Relaxed structures: BaSe

In BaSe, every Ba atom was replaced by Ca or Sr. Each began in the structure of BaSe, and the atoms and the lattice relaxed within its symmetry.

BaSe (Pm-3m), unstable to distortion according to a learned potential, relaxed in HSE06 (VASP):
{"group": "Pm-3m", "cell": {"a": 3.967}, "sites": [["Ba", "1a", 0, 0, 0], ["Se", "1b", 0.5, 0.5, 0.5]]}

BaSe (Pm-3m), unstable to distortion according to a learned potential, relaxed in PBEsol (Quantum ESPRESSO):
{"group": "Pm-3m", "cell": {"a": 3.921}, "sites": [["Ba", "1a", 0, 0, 0], ["Se", "1b", 0.5, 0.5, 0.5]]}

BaSe (Pm-3m), unstable to distortion according to a learned potential, relaxed in r2SCAN (VASP):
{"group": "Pm-3m", "cell": {"a": 3.978}, "sites": [["Ba", "1a", 0, 0, 0], ["Se", "1b", 0.5, 0.5, 0.5]]}

BaSe (Pm-3m), unstable to distortion according to a learned potential, relaxed in WC (GPAW):
{"group": "Pm-3m", "cell": {"a": 3.93}, "sites": [["Ba", "1a", 0, 0, 0], ["Se", "1b", 0.5, 0.5, 0.5]]}

BaSe (Pm-3m), unstable to distortion according to a learned potential, relaxed in MS-B86bl (VASP):
{"group": "Pm-3m", "cell": {"a": 4.007}, "sites": [["Ba", "1a", 0, 0, 0], ["Se", "1b", 0.5, 0.5, 0.5]]}

CaSe (Pm-3m), unstable to distortion according to a learned potential, relaxed in HSE06 (VASP):
{"group": "Pm-3m", "cell": {"a": 3.637}, "sites": [["Ca", "1a", 0, 0, 0], ["Se", "1b", 0.5, 0.5, 0.5]]}

CaSe (Pm-3m), unstable to distortion according to a learned potential, relaxed in PBEsol (Quantum ESPRESSO):
{"group": "Pm-3m", "cell": {"a": 3.593}, "sites": [["Ca", "1a", 0, 0, 0], ["Se", "1b", 0.5, 0.5, 0.5]]}

CaSe (Pm-3m), unstable to distortion according to a learned potential, relaxed in r2SCAN (VASP):
{"group": "Pm-3m", "cell": {"a": 3.638}, "sites": [["Ca", "1a", 0, 0, 0], ["Se", "1b", 0.5, 0.5, 0.5]]}

CaSe (Pm-3m), unstable to distortion according to a learned potential, relaxed in WC (GPAW):
{"group": "Pm-3m", "cell": {"a": 3.6}, "sites": [["Ca", "1a", 0, 0, 0], ["Se", "1b", 0.5, 0.5, 0.5]]}

CaSe (Pm-3m), unstable to distortion according to a learned potential, relaxed in MS-B86bl (VASP):
{"group": "Pm-3m", "cell": {"a": 3.679}, "sites": [["Ca", "1a", 0, 0, 0], ["Se", "1b", 0.5, 0.5, 0.5]]}

SrSe (Pm-3m), unstable to distortion according to a learned potential, relaxed in HSE06 (VASP):
{"group": "Pm-3m", "cell": {"a": 3.801}, "sites": [["Se", "1b", 0.5, 0.5, 0.5], ["Sr", "1a", 0, 0, 0]]}

SrSe (Pm-3m), unstable to distortion according to a learned potential, relaxed in PBEsol (Quantum ESPRESSO):
{"group": "Pm-3m", "cell": {"a": 3.754}, "sites": [["Se", "1b", 0.5, 0.5, 0.5], ["Sr", "1a", 0, 0, 0]]}

SrSe (Pm-3m), unstable to distortion according to a learned potential, relaxed in r2SCAN (VASP):
{"group": "Pm-3m", "cell": {"a": 3.807}, "sites": [["Se", "1b", 0.5, 0.5, 0.5], ["Sr", "1a", 0, 0, 0]]}

SrSe (Pm-3m), unstable to distortion according to a learned potential, relaxed in WC (GPAW):
{"group": "Pm-3m", "cell": {"a": 3.76}, "sites": [["Se", "1b", 0.5, 0.5, 0.5], ["Sr", "1a", 0, 0, 0]]}

SrSe (Pm-3m), unstable to distortion according to a learned potential, relaxed in MS-B86bl (VASP):
{"group": "Pm-3m", "cell": {"a": 3.847}, "sites": [["Se", "1b", 0.5, 0.5, 0.5], ["Sr", "1a", 0, 0, 0]]}

SrSe (Pm-3m), held on the lattice of BaSe, relaxed in HSE06 (VASP):
{"group": "Pm-3m", "cell": {"a": 3.967}, "sites": [["Se", "1b", 0.5, 0.5, 0.5], ["Sr", "1a", 0, 0, 0]]}

SrSe (Pm-3m), held on the lattice of BaSe, relaxed in PBEsol (Quantum ESPRESSO):
{"group": "Pm-3m", "cell": {"a": 3.921}, "sites": [["Se", "1b", 0.5, 0.5, 0.5], ["Sr", "1a", 0, 0, 0]]}

SrSe (Pm-3m), held on the lattice of BaSe, relaxed in r2SCAN (VASP):
{"group": "Pm-3m", "cell": {"a": 3.978}, "sites": [["Se", "1b", 0.5, 0.5, 0.5], ["Sr", "1a", 0, 0, 0]]}

SrSe (Pm-3m), held on the lattice of BaSe, relaxed in WC (GPAW):
{"group": "Pm-3m", "cell": {"a": 3.931}, "sites": [["Se", "1b", 0.5, 0.5, 0.5], ["Sr", "1a", 0, 0, 0]]}

SrSe (Pm-3m), held on the lattice of BaSe, relaxed in MS-B86bl (VASP):
{"group": "Pm-3m", "cell": {"a": 4.007}, "sites": [["Se", "1b", 0.5, 0.5, 0.5], ["Sr", "1a", 0, 0, 0]]}
